Relaxed structures: SnSi3O8

A uniaxial stress strained SnSi3O8 along [100]. Positive strain is tensile. Indices refer to the conventional cell of the ordered crystal (Cmmm). On the tetragonal axes of the simpler crystal in which Si and Sn aren't told apart, [100] is of the type <110>. The atoms and the rest of the lattice relaxed, so that the only stress is the imposed one.

SnSi3O8 (Cmmm), relaxed in SCAN (VASP):
{"group": "Cmmm", "cell": {"a": 6.009, "b": 6.202, "c": 5.65}, "sites": [["O", "4i", 0, 0.3055, 0], ["O", "4j", 0, 0.3252, 0.5], ["O", "8o", 0.2044, 0, 0.2226], ["Si", "2a", 0, 0, 0], ["Si", "4l", 0, 0.5, 0.2387], ["Sn", "2d", 0, 0, 0.5]]}

SnSi3O8 (Cmmm), -1.2% uniaxial strain along [100], relaxed in PBEsol (VASP):
{"group": "Cmmm", "cell": {"a": 5.967, "b": 6.216, "c": 5.699}, "sites": [["O", "4i", 0, 0.3047, 0], ["O", "4j", 0, 0.3251, 0.5], ["O", "8o", 0.2046, 0, 0.2224], ["Si", "2a", 0, 0, 0], ["Si", "4l", 0, 0.5, 0.2383], ["Sn", "2d", 0, 0, 0.5]]}

SnSi3O8 (Cmmm), -1.2% uniaxial strain along [100], relaxed in SCAN (VASP):
{"group": "Cmmm", "cell": {"a": 5.937, "b": 6.198, "c": 5.675}, "sites": [["O", "4i", 0, 0.3048, 0], ["O", "4j", 0, 0.325, 0.5], ["O", "8o", 0.2046, 0, 0.2224], ["Si", "2a", 0, 0, 0], ["Si", "4l", 0, 0.5, 0.2382], ["Sn", "2d", 0, 0, 0.5]]}

SnSi3O8 (Cmmm), +1.2% uniaxial strain along [100], relaxed in PBEsol (VASP):
{"group": "Cmmm", "cell": {"a": 6.112, "b": 6.228, "c": 5.649}, "sites": [["O", "4i", 0, 0.3062, 0], ["O", "4j", 0, 0.3255, 0.5], ["O", "8o", 0.204, 0, 0.2227], ["Si", "2a", 0, 0, 0], ["Si", "4l", 0, 0.5, 0.2392], ["Sn", "2d", 0, 0, 0.5]]}

SnSi3O8 (Cmmm), +1.2% uniaxial strain along [100], relaxed in SCAN (VASP):
{"group": "Cmmm", "cell": {"a": 6.081, "b": 6.206, "c": 5.626}, "sites": [["O", "4i", 0, 0.3063, 0], ["O", "4j", 0, 0.3254, 0.5], ["O", "8o", 0.204, 0, 0.2227], ["Si", "2a", 0, 0, 0], ["Si", "4l", 0, 0.5, 0.2392], ["Sn", "2d", 0, 0, 0.5]]}

SnSi3O8 (Cmmm), +2.4% uniaxial strain along [100], relaxed in PBEsol (VASP):
{"group": "Cmmm", "cell": {"a": 6.185, "b": 6.234, "c": 5.626}, "sites": [["O", "4i", 0, 0.3071, 0], ["O", "4j", 0, 0.3258, 0.5], ["O", "8o", 0.2035, 0, 0.2228], ["Si", "2a", 0, 0, 0], ["Si", "4l", 0, 0.5, 0.2396], ["Sn", "2d", 0, 0, 0.5]]}

SnSi3O8 (Cmmm), +2.4% uniaxial strain along [100], relaxed in SCAN (VASP):
{"group": "Cmmm", "cell": {"a": 6.153, "b": 6.212, "c": 5.604}, "sites": [["O", "4i", 0, 0.3072, 0], ["O", "4j", 0, 0.3257, 0.5], ["O", "8o", 0.2034, 0, 0.2228], ["Si", "2a", 0, 0, 0], ["Si", "4l", 0, 0.5, 0.2396], ["Sn", "2d", 0, 0, 0.5]]}

SnSi3O8 (Cmmm), +2.4% uniaxial strain along [100], other dimensions held, relaxed in PBEsol (VASP):
{"group": "Cmmm", "cell": {"a": 6.185, "b": 6.222, "c": 5.673}, "sites": [["O", "4i", 0, 0.3068, 0], ["O", "4j", 0, 0.3257, 0.5], ["O", "8o", 0.2034, 0, 0.2229], ["Si", "2a", 0, 0, 0], ["Si", "4l", 0, 0.5, 0.2393], ["Sn", "2d", 0, 0, 0.5]]}

SnSi3O8 (Cmmm), +2.4% uniaxial strain along [100], other dimensions held, relaxed in SCAN (VASP):
{"group": "Cmmm", "cell": {"a": 6.153, "b": 6.202, "c": 5.651}, "sites": [["O", "4i", 0, 0.307, 0], ["O", "4j", 0, 0.3256, 0.5], ["O", "8o", 0.2034, 0, 0.2229], ["Si", "2a", 0, 0, 0], ["Si", "4l", 0, 0.5, 0.2393], ["Sn", "2d", 0, 0, 0.5]]}
